Relaxed structures: Ta2Nb3VN6

In Ta2Nb3VN6, one Nb atom in 12 (site 2 of 2) was replaced by Sn, W or Pb. All runs used one cell of 48 atoms, in which the atoms and the lattice relaxed.

Ta2Nb3VN6 (P-6m2), relaxed in PBEsol:
{"group": "P-6m2", "cell": {"a": 2.93, "c": 16.337}, "sites": [["N", "2h", "1/3", "2/3", 0.0772], ["N", "2h", "1/3", "2/3", 0.2454], ["N", "2h", "1/3", "2/3", 0.4153], ["Nb", "1b", 0, 0, 0.5], ["Nb", "2i", "2/3", "1/3", 0.3307], ["Ta", "2g", 0, 0, 0.1606], ["V", "1e", "2/3", "1/3", 0]]}

Ta2Nb3VN6 (P-6m2), relaxed in r2SCAN+SOC:
{"group": "P-6m2", "cell": {"a": 2.938, "c": 16.546}, "sites": [["N", "2i", "2/3", "1/3", 0.0773], ["N", "2i", "2/3", "1/3", 0.2452], ["N", "2i", "2/3", "1/3", 0.4152], ["Nb", "1b", 0, 0, 0.5], ["Nb", "2h", "1/3", "2/3", 0.3306], ["Ta", "2g", 0, 0, 0.1606], ["V", "1c", "1/3", "2/3", 0]]}

Ta2Nb3VN6 (P-6m2), relaxed in HSE06:
{"group": "P-6m2", "cell": {"a": 2.921, "c": 16.473}, "sites": [["N", "2i", "2/3", "1/3", 0.0768], ["N", "2i", "2/3", "1/3", 0.2461], ["N", "2i", "2/3", "1/3", 0.4155], ["Nb", "1b", 0, 0, 0.5], ["Nb", "2h", "1/3", "2/3", 0.331], ["Ta", "2g", 0, 0, 0.161], ["V", "1c", "1/3", "2/3", 0]]}

Ta2Nb3VN6 (P-6m2), relaxed in HISS:
{"group": "P-6m2", "cell": {"a": 2.916, "c": 16.439}, "sites": [["N", "2i", "2/3", "1/3", 0.077], ["N", "2i", "2/3", "1/3", 0.2459], ["N", "2i", "2/3", "1/3", 0.4155], ["Nb", "1b", 0, 0, 0.5], ["Nb", "2h", "1/3", "2/3", 0.3309], ["Ta", "2g", 0, 0, 0.1609], ["V", "1c", "1/3", "2/3", 0]]}

Sn substituting for Nb (site 2 of 2) in Ta2Nb3VN6 (P-6m2), 1 in 12, relaxed in r2SCAN:
{"group": "P-6m2", "cell": {"a": 5.885, "c": 16.671}, "sites": [["N", "2h", "1/3", "2/3", 0.0767], ["N", "2h", "1/3", "2/3", 0.2435], ["N", "2h", "1/3", "2/3", 0.415], ["N", "6n", 0.3309, 0.1654, 0.2424], ["N", "6n", 0.3336, 0.1668, 0.0766], ["N", "6n", 0.3462, 0.1731, 0.4084], ["Nb", "2i", "2/3", "1/3", 0.3256], ["Nb", "3k", 0.0011, 0.5005, 0.5], ["Nb", "6n", 0.1669, 0.3338, 0.3285], ["Sn", "1b", 0, 0, 0.5], ["Ta", "2g", 0, 0, 0.1589], ["Ta", "6n", 0.0003, 0.5001, 0.1593], ["V", "1e", "2/3", "1/3", 0], ["V", "3j", 0.1668, 0.3336, 0]]}

Sn substituting for Nb (site 2 of 2) in Ta2Nb3VN6 (P-6m2), 1 in 12, relaxed in PBEsol:
{"group": "P-6m2", "cell": {"a": 5.868, "c": 16.48}, "sites": [["N", "2h", "1/3", "2/3", 0.0765], ["N", "2h", "1/3", "2/3", 0.2437], ["N", "2h", "1/3", "2/3", 0.4149], ["N", "6n", 0.3297, 0.1649, 0.2424], ["N", "6n", 0.3338, 0.1669, 0.0764], ["N", "6n", 0.3497, 0.1749, 0.408], ["Nb", "2i", "2/3", "1/3", 0.3245], ["Nb", "3k", 0.0006, 0.5003, 0.5], ["Nb", "6n", 0.1669, 0.3338, 0.3285], ["Sn", "1b", 0, 0, 0.5], ["Ta", "2g", 0, 0, 0.1586], ["Ta", "6n", 0.0003, 0.5001, 0.1592], ["V", "1e", "2/3", "1/3", 0], ["V", "3j", 0.1668, 0.3336, 0]]}

Sn substituting for Nb (site 2 of 2) in Ta2Nb3VN6 (P-6m2), 1 in 12, relaxed in r2SCAN+SOC:
{"group": "P-6m2", "cell": {"a": 5.884, "c": 16.671}, "sites": [["N", "2h", "1/3", "2/3", 0.0767], ["N", "2h", "1/3", "2/3", 0.2434], ["N", "2h", "1/3", "2/3", 0.415], ["N", "6n", 0.3309, 0.1654, 0.2424], ["N", "6n", 0.3336, 0.1668, 0.0766], ["N", "6n", 0.3462, 0.1731, 0.4084], ["Nb", "2i", "2/3", "1/3", 0.3255], ["Nb", "3k", 0.001, 0.5005, 0.5], ["Nb", "6n", 0.1669, 0.3338, 0.3284], ["Sn", "1b", 0, 0, 0.5], ["Ta", "2g", 0, 0, 0.1589], ["Ta", "6n", 0.0003, 0.5001, 0.1593], ["V", "1e", "2/3", "1/3", 0], ["V", "3j", 0.1668, 0.3336, 0]]}

Sn substituting for Nb (site 2 of 2) in Ta2Nb3VN6 (P-6m2), 1 in 12, relaxed in HSE06:
{"group": "P-6m2", "cell": {"a": 5.851, "c": 16.587}, "sites": [["N", "2h", "1/3", "2/3", 0.0762], ["N", "2h", "1/3", "2/3", 0.2444], ["N", "2h", "1/3", "2/3", 0.4154], ["N", "6n", 0.331, 0.1655, 0.2433], ["N", "6n", 0.3336, 0.1668, 0.0762], ["N", "6n", 0.3459, 0.173, 0.4089], ["Nb", "2i", "2/3", "1/3", 0.3263], ["Nb", "3k", 0.0014, 0.5007, 0.5], ["Nb", "6n", 0.167, 0.3339, 0.329], ["Sn", "1b", 0, 0, 0.5], ["Ta", "2g", 0, 0, 0.1596], ["Ta", "6n", 0.0003, 0.5002, 0.1599], ["V", "1e", "2/3", "1/3", 0], ["V", "3j", 0.1668, 0.3336, 0]]}

Sn substituting for Nb (site 2 of 2) in Ta2Nb3VN6 (P-6m2), 1 in 12, relaxed in HISS:
{"group": "P-6m2", "cell": {"a": 5.84, "c": 16.544}, "sites": [["N", "2h", "1/3", "2/3", 0.0765], ["N", "2h", "1/3", "2/3", 0.2446], ["N", "2h", "1/3", "2/3", 0.4153], ["N", "6n", 0.3316, 0.1658, 0.2436], ["N", "6n", 0.3335, 0.1668, 0.0765], ["N", "6n", 0.3433, 0.1716, 0.4096], ["Nb", "2i", "2/3", "1/3", 0.3273], ["Nb", "3k", 0.0022, 0.5011, 0.5], ["Nb", "6n", 0.167, 0.334, 0.3291], ["Sn", "1b", 0, 0, 0.5], ["Ta", "2g", 0, 0, 0.1596], ["Ta", "6n", 0.0004, 0.5002, 0.1599], ["V", "1e", "2/3", "1/3", 0], ["V", "3j", 0.1666, 0.3332, 0]]}

W substituting for Nb (site 2 of 2) in Ta2Nb3VN6 (P-6m2), 1 in 12, relaxed in r2SCAN:
{"group": "P-6m2", "cell": {"a": 5.865, "c": 16.574}, "sites": [["N", "2h", "1/3", "2/3", 0.0772], ["N", "2h", "1/3", "2/3", 0.2453], ["N", "2h", "1/3", "2/3", 0.4154], ["N", "6n", 0.3273, 0.1637, 0.4168], ["N", "6n", 0.3332, 0.1666, 0.0772], ["N", "6n", 0.3339, 0.167, 0.2455], ["Nb", "2i", "2/3", "1/3", 0.3308], ["Nb", "3k", 0.5001, 0.0001, 0.5], ["Nb", "6n", 0.1668, 0.3337, 0.3303], ["Ta", "2g", 0, 0, 0.1606], ["Ta", "6n", 0.5, 0, 0.1605], ["V", "1e", "2/3", "1/3", 0], ["V", "3j", 0.1667, 0.3333, 0], ["W", "1b", 0, 0, 0.5]]}

W substituting for Nb (site 2 of 2) in Ta2Nb3VN6 (P-6m2), 1 in 12, relaxed in PBEsol:
{"group": "P-6m2", "cell": {"a": 5.847, "c": 16.374}, "sites": [["N", "2h", "1/3", "2/3", 0.077], ["N", "2h", "1/3", "2/3", 0.2454], ["N", "2h", "1/3", "2/3", 0.4154], ["N", "6n", 0.3273, 0.1637, 0.4167], ["N", "6n", 0.3332, 0.1666, 0.0771], ["N", "6n", 0.3341, 0.167, 0.2456], ["Nb", "2i", "2/3", "1/3", 0.331], ["Nb", "3k", 0.0001, 0.5, 0.5], ["Nb", "6n", 0.1669, 0.3337, 0.3303], ["Ta", "2g", 0, 0, 0.1606], ["Ta", "6n", 0.5, 0, 0.1604], ["V", "1e", "2/3", "1/3", 0], ["V", "3j", 0.1667, 0.3333, 0], ["W", "1b", 0, 0, 0.5]]}

W substituting for Nb (site 2 of 2) in Ta2Nb3VN6 (P-6m2), 1 in 12, relaxed in r2SCAN+SOC:
{"group": "P-6m2", "cell": {"a": 5.864, "c": 16.573}, "sites": [["N", "2h", "1/3", "2/3", 0.0772], ["N", "2h", "1/3", "2/3", 0.2453], ["N", "2h", "1/3", "2/3", 0.4154], ["N", "6n", 0.3273, 0.1637, 0.4168], ["N", "6n", 0.3332, 0.1666, 0.0772], ["N", "6n", 0.3339, 0.167, 0.2454], ["Nb", "2i", "2/3", "1/3", 0.3308], ["Nb", "3k", 0.5001, 0.0002, 0.5], ["Nb", "6n", 0.1668, 0.3337, 0.3303], ["Ta", "2g", 0, 0, 0.1606], ["Ta", "6n", 0.5, 0, 0.1605], ["V", "1e", "2/3", "1/3", 0], ["V", "3j", 0.1667, 0.3333, 0], ["W", "1b", 0, 0, 0.5]]}

W substituting for Nb (site 2 of 2) in Ta2Nb3VN6 (P-6m2), 1 in 12, relaxed in HSE06:
{"group": "P-6m2", "cell": {"a": 5.831, "c": 16.496}, "sites": [["N", "2h", "1/3", "2/3", 0.0767], ["N", "2h", "1/3", "2/3", 0.2461], ["N", "2h", "1/3", "2/3", 0.4156], ["N", "6n", 0.3279, 0.1639, 0.4171], ["N", "6n", 0.3332, 0.1666, 0.0767], ["N", "6n", 0.3339, 0.1669, 0.2463], ["Nb", "2i", "2/3", "1/3", 0.3313], ["Nb", "3k", 0.5001, 0.0003, 0.5], ["Nb", "6n", 0.1668, 0.3337, 0.3308], ["Ta", "2g", 0, 0, 0.1611], ["Ta", "6n", 0.5, 0, 0.161], ["V", "1e", "2/3", "1/3", 0], ["V", "3j", 0.1666, 0.3333, 0], ["W", "1b", 0, 0, 0.5]]}

W substituting for Nb (site 2 of 2) in Ta2Nb3VN6 (P-6m2), 1 in 12, relaxed in HISS:
{"group": "P-6m2", "cell": {"a": 5.82, "c": 16.467}, "sites": [["N", "2h", "1/3", "2/3", 0.0769], ["N", "2h", "1/3", "2/3", 0.246], ["N", "2h", "1/3", "2/3", 0.4157], ["N", "6n", 0.328, 0.164, 0.4172], ["N", "6n", 0.3333, 0.1666, 0.077], ["N", "6n", 0.3338, 0.1669, 0.2462], ["Nb", "2i", "2/3", "1/3", 0.3311], ["Nb", "3k", 0.5003, 0.0005, 0.5], ["Nb", "6n", 0.1668, 0.3337, 0.3306], ["Ta", "2g", 0, 0, 0.1608], ["Ta", "6n", 0.5, 0, 0.1607], ["V", "1e", "2/3", "1/3", 0], ["V", "3j", 0.1667, 0.3333, 0], ["W", "1b", 0, 0, 0.5]]}

Pb substituting for Nb (site 2 of 2) in Ta2Nb3VN6 (P-6m2), 1 in 12, relaxed in r2SCAN:
{"group": "P-6m2", "cell": {"a": 5.907, "c": 16.68}, "sites": [["N", "2h", "1/3", "2/3", 0.0767], ["N", "2h", "1/3", "2/3", 0.2431], ["N", "2h", "1/3", "2/3", 0.4152], ["N", "6n", 0.3289, 0.1645, 0.2415], ["N", "6n", 0.3337, 0.1669, 0.0765], ["N", "6n", 0.3594, 0.1797, 0.4058], ["Nb", "2i", "2/3", "1/3", 0.3226], ["Nb", "3k", 0.501, 0.0021, 0.5], ["Nb", "6n", 0.1672, 0.3343, 0.3284], ["Pb", "1b", 0, 0, 0.5], ["Ta", "2g", 0, 0, 0.1584], ["Ta", "6n", 0.0004, 0.5002, 0.1589], ["V", "1e", "2/3", "1/3", 0], ["V", "3j", 0.1668, 0.3337, 0]]}

Pb substituting for Nb (site 2 of 2) in Ta2Nb3VN6 (P-6m2), 1 in 12, relaxed in PBEsol:
{"group": "P-6m2", "cell": {"a": 5.89, "c": 16.48}, "sites": [["N", "2h", "1/3", "2/3", 0.0765], ["N", "2h", "1/3", "2/3", 0.2435], ["N", "2h", "1/3", "2/3", 0.415], ["N", "6n", 0.3277, 0.1639, 0.2416], ["N", "6n", 0.334, 0.167, 0.0764], ["N", "6n", 0.3611, 0.1806, 0.4058], ["Nb", "2i", "2/3", "1/3", 0.3218], ["Nb", "3k", 0.501, 0.002, 0.5], ["Nb", "6n", 0.1671, 0.3343, 0.3286], ["Pb", "1b", 0, 0, 0.5], ["Ta", "2g", 0, 0, 0.1581], ["Ta", "6n", 0.0004, 0.5002, 0.1588], ["V", "1e", "2/3", "1/3", 0], ["V", "3j", 0.1668, 0.3337, 0]]}

Pb substituting for Nb (site 2 of 2) in Ta2Nb3VN6 (P-6m2), 1 in 12, relaxed in r2SCAN+SOC:
{"group": "P-6m2", "cell": {"a": 5.905, "c": 16.684}, "sites": [["N", "2h", "1/3", "2/3", 0.0767], ["N", "2h", "1/3", "2/3", 0.243], ["N", "2h", "1/3", "2/3", 0.4153], ["N", "6n", 0.3289, 0.1644, 0.2414], ["N", "6n", 0.3337, 0.1669, 0.0765], ["N", "6n", 0.3596, 0.1798, 0.4056], ["Nb", "2i", "2/3", "1/3", 0.3224], ["Nb", "3k", 0.5011, 0.0022, 0.5], ["Nb", "6n", 0.1672, 0.3343, 0.3283], ["Pb", "1b", 0, 0, 0.5], ["Ta", "2g", 0, 0, 0.1584], ["Ta", "6n", 0.0004, 0.5002, 0.1588], ["V", "1e", "2/3", "1/3", 0], ["V", "3j", 0.1668, 0.3337, 0]]}

Pb substituting for Nb (site 2 of 2) in Ta2Nb3VN6 (P-6m2), 1 in 12, relaxed in HSE06:
{"group": "P-6m2", "cell": {"a": 5.872, "c": 16.596}, "sites": [["N", "2h", "1/3", "2/3", 0.0762], ["N", "2h", "1/3", "2/3", 0.244], ["N", "2h", "1/3", "2/3", 0.4156], ["N", "6n", 0.3289, 0.1644, 0.2423], ["N", "6n", 0.3337, 0.1669, 0.0761], ["N", "6n", 0.36, 0.18, 0.4062], ["Nb", "2i", "2/3", "1/3", 0.3231], ["Nb", "3k", 0.5009, 0.0017, 0.5], ["Nb", "6n", 0.1672, 0.3344, 0.329], ["Pb", "1b", 0, 0, 0.5], ["Ta", "2g", 0, 0, 0.159], ["Ta", "6n", 0.0004, 0.5002, 0.1595], ["V", "1e", "2/3", "1/3", 0], ["V", "3j", 0.1668, 0.3337, 0]]}

Pb substituting for Nb (site 2 of 2) in Ta2Nb3VN6 (P-6m2), 1 in 12, relaxed in HISS:
{"group": "P-6m2", "cell": {"a": 5.865, "c": 16.555}, "sites": [["N", "2h", "1/3", "2/3", 0.0766], ["N", "2h", "1/3", "2/3", 0.2442], ["N", "2h", "1/3", "2/3", 0.4158], ["N", "6n", 0.3296, 0.1648, 0.2425], ["N", "6n", 0.3336, 0.1668, 0.0764], ["N", "6n", 0.3598, 0.1799, 0.4066], ["Nb", "2i", "2/3", "1/3", 0.3238], ["Nb", "3k", 0.5009, 0.0018, 0.5], ["Nb", "6n", 0.1672, 0.3344, 0.3291], ["Pb", "1b", 0, 0, 0.5], ["Ta", "2g", 0, 0, 0.1591], ["Ta", "6n", 0.0003, 0.5001, 0.1595], ["V", "1e", "2/3", "1/3", 0], ["V", "3j", 0.1666, 0.3333, 0]]}
